Relaxed structures: LiTaO3

In LiTaO3, one Li atom in 8 was replaced by Co, Ni or Pt. All runs used one cell of 40 atoms, in which the atoms and the lattice relaxed.

Co substituting for Li in LiTaO3 (R3c), 1 in 8, spin-polarized, relaxed in r2SCAN:
{"group": "R3", "cell": {"a": 10.266, "c": 13.854}, "sites": [["Co", "3a", 0, 0, 0.9782], ["Li", "3a", 0, 0, 0.5004], ["Li", "9b", 0.1667, 0.3333, 0.3316], ["Li", "9b", 0.1678, 0.8303, 0.8298], ["O", "9b", 0.0211, 0.6692, 0.2118], ["O", "9b", 0.0231, 0.8516, 0.7097], ["O", "9b", 0.0237, 0.3521, 0.7126], ["O", "9b", 0.0248, 0.1724, 0.2133], ["O", "9b", 0.1479, 0.6719, 0.7139], ["O", "9b", 0.1483, 0.4761, 0.2131], ["O", "9b", 0.1614, 0.1432, 0.3796], ["O", "9b", 0.1635, 0.0132, 0.8749], ["Ta", "3a", 0, 0, 0.2819], ["Ta", "3a", 0, 0, 0.7785], ["Ta", "9b", 0.1665, 0.3352, 0.1161], ["Ta", "9b", 0.1677, 0.3358, 0.615]]}

Co substituting for Li in LiTaO3 (R3c), 1 in 8, spin-polarized, relaxed in PBEsol:
{"group": "R3", "cell": {"a": 10.241, "c": 13.847}, "sites": [["Co", "3a", 0, 0, 0.9746], ["Li", "3a", 0, 0, 0.5027], ["Li", "9b", 0.1658, 0.3335, 0.3318], ["Li", "9b", 0.1685, 0.8298, 0.8297], ["O", "9b", 0.0201, 0.6688, 0.2112], ["O", "9b", 0.0232, 0.851, 0.7084], ["O", "9b", 0.0246, 0.3523, 0.7128], ["O", "9b", 0.025, 0.1726, 0.214], ["O", "9b", 0.1463, 0.4749, 0.2131], ["O", "9b", 0.1504, 0.6704, 0.7135], ["O", "9b", 0.1615, 0.1434, 0.38], ["O", "9b", 0.1615, 0.0105, 0.874], ["Ta", "3a", 0, 0, 0.2833], ["Ta", "3a", 0, 0, 0.777], ["Ta", "9b", 0.1662, 0.3357, 0.1176], ["Ta", "9b", 0.1695, 0.8299, 0.6158]]}

Ni substituting for Li in LiTaO3 (R3c), 1 in 8, spin-polarized, relaxed in r2SCAN:
{"group": "R3", "cell": {"a": 10.286, "c": 13.848}, "sites": [["Li", "3a", 0, 0, 0.4952], ["Li", "9b", 0.0028, 0.5, 0.9988], ["Li", "9b", 0.1663, 0.3348, 0.833], ["Ni", "3a", 0, 0, 0.9846], ["O", "9b", 0.0221, 0.671, 0.2109], ["O", "9b", 0.0229, 0.8515, 0.7101], ["O", "9b", 0.0243, 0.1724, 0.2127], ["O", "9b", 0.0253, 0.3536, 0.7112], ["O", "9b", 0.1471, 0.4761, 0.2107], ["O", "9b", 0.151, 0.6708, 0.7117], ["O", "9b", 0.1612, 0.0178, 0.8779], ["O", "9b", 0.1614, 0.1428, 0.3786], ["Ta", "3a", 0, 0, 0.2806], ["Ta", "3a", 0, 0, 0.7812], ["Ta", "9b", 0.0039, 0.5025, 0.2828], ["Ta", "9b", "1/6", 0.832, 0.1155]]}

Ni substituting for Li in LiTaO3 (R3c), 1 in 8, spin-polarized, relaxed in PBEsol:
{"group": "R3", "cell": {"a": 10.269, "c": 13.821}, "sites": [["Li", "3a", 0, 0, 0.4985], ["Li", "9b", 0.0009, 0.5002, 0.9988], ["Li", "9b", 0.1684, 0.8315, 0.8307], ["Ni", "3a", 0, 0, 0.9836], ["O", "9b", 0.0217, 0.6697, 0.2114], ["O", "9b", 0.0239, 0.852, 0.7098], ["O", "9b", 0.0248, 0.3527, 0.712], ["O", "9b", 0.0252, 0.1728, 0.2132], ["O", "9b", 0.1478, 0.4759, 0.2122], ["O", "9b", 0.1496, 0.6715, 0.7128], ["O", "9b", 0.1614, 0.1427, 0.3791], ["O", "9b", 0.1627, 0.015, 0.8751], ["Ta", "3a", 0, 0, 0.2823], ["Ta", "3a", 0, 0, 0.7795], ["Ta", "9b", 0.1663, 0.3342, 0.6151], ["Ta", "9b", 0.167, 0.833, 0.1162]]}

Pt substituting for Li in LiTaO3 (R3c), 1 in 8, spin-polarized, relaxed in r2SCAN:
40
Lattice="5.15 -2.9907 4.6345 -5.1447 -3.0001 4.6225 -0.0109 -6.0195 -4.6471" pbc="T T T"
Li -2.524 -7.483 -2.339
O 0.598 -7.549 -1.706
O -1.649 -5.738 -1.701
O 1.003 -4.697 -1.69
Ta -0.006 -6.026 -0.748
Li -2.608 -4.511 0.039
Li 2.551 -4.49 -0.019
O -3.577 -6.271 0.543
O 1.952 -8.996 0.592
O -0.943 -7.28 0.61
O 1.502 -6.153 0.645
O -0.666 -4.55 0.645
O 1.59 -2.805 0.604
O -3.088 -9.126 0.73
O 4.116 -7.068 0.665
O -1.091 -1.73 0.725
Ta 2.508 -7.485 1.6
Ta -0.022 -3.062 1.627
Ta -2.536 -7.419 1.655
Li -2.565 -10.469 2.229
Li 5.099 -6.074 2.221
Li -0.013 -5.983 2.323
O -4.037 -4.512 2.475
O 0.69 -10.494 2.823
O -1.621 -8.812 2.897
O 3.195 -5.986 2.945
O 0.941 -4.254 2.948
O 0.992 -7.637 2.957
O -1.947 -6.077 2.953
O -1.588 -3.194 2.988
O 3.666 -3.157 2.992
Ta -0.003 -9.012 3.871
Ta -2.732 -4.467 3.877
Ta 2.561 -4.509 3.929
Pt -4.955 -3.06 4.523
Li -0.097 -3.024 4.629
O -0.655 -7.492 5.138
O 1.633 -5.724 5.189
O -1.029 -4.747 5.206
Ta -0.012 -6.03 6.144

Pt substituting for Li in LiTaO3 (R3c), 1 in 8, spin-polarized, relaxed in PBEsol:
40
Lattice="5.1303 -2.9875 4.6154 -5.1444 -2.9963 4.6254 -0.0006 -6.0113 -4.6381" pbc="T T T"
Li -2.502 -7.465 -2.319
O 0.603 -7.544 -1.695
O -1.642 -5.726 -1.683
O 1.012 -4.699 -1.683
Ta 0.004 -6.021 -0.725
Li 2.539 -4.479 -0.011
Li -2.614 -4.513 0.086
O -3.574 -6.277 0.547
O 1.956 -8.983 0.59
O -0.944 -7.282 0.61
O -0.665 -4.547 0.649
O 1.577 -2.788 0.589
O -3.137 -9.106 0.706
O 4.105 -7.055 0.668
O 1.495 -6.141 0.659
O -1.069 -1.703 0.734
Ta 2.5 -7.478 1.625
Ta -0.017 -3.062 1.642
Ta -2.529 -7.43 1.668
Li 5.094 -6.081 2.221
Li -0.013 -5.975 2.351
O -4.022 -4.515 2.439
O 0.691 -10.478 2.789
O -1.628 -8.825 2.876
O -1.955 -6.072 2.949
O 3.194 -5.971 2.938
O 0.946 -4.241 2.947
O 3.633 -3.121 2.948
O 0.985 -7.636 2.959
O -1.593 -3.189 2.975
Ta -0.013 -9.018 3.885
Ta -2.739 -4.46 3.871
Ta 2.577 -4.489 3.934
Pt -4.992 -3.043 4.456
Li -0.09 -3.027 4.63
O -0.661 -7.48 5.107
O 1.623 -5.703 5.168
O -1.051 -4.741 5.178
Ta -0.015 -6.019 6.132
Li -2.578 -4.456 6.854
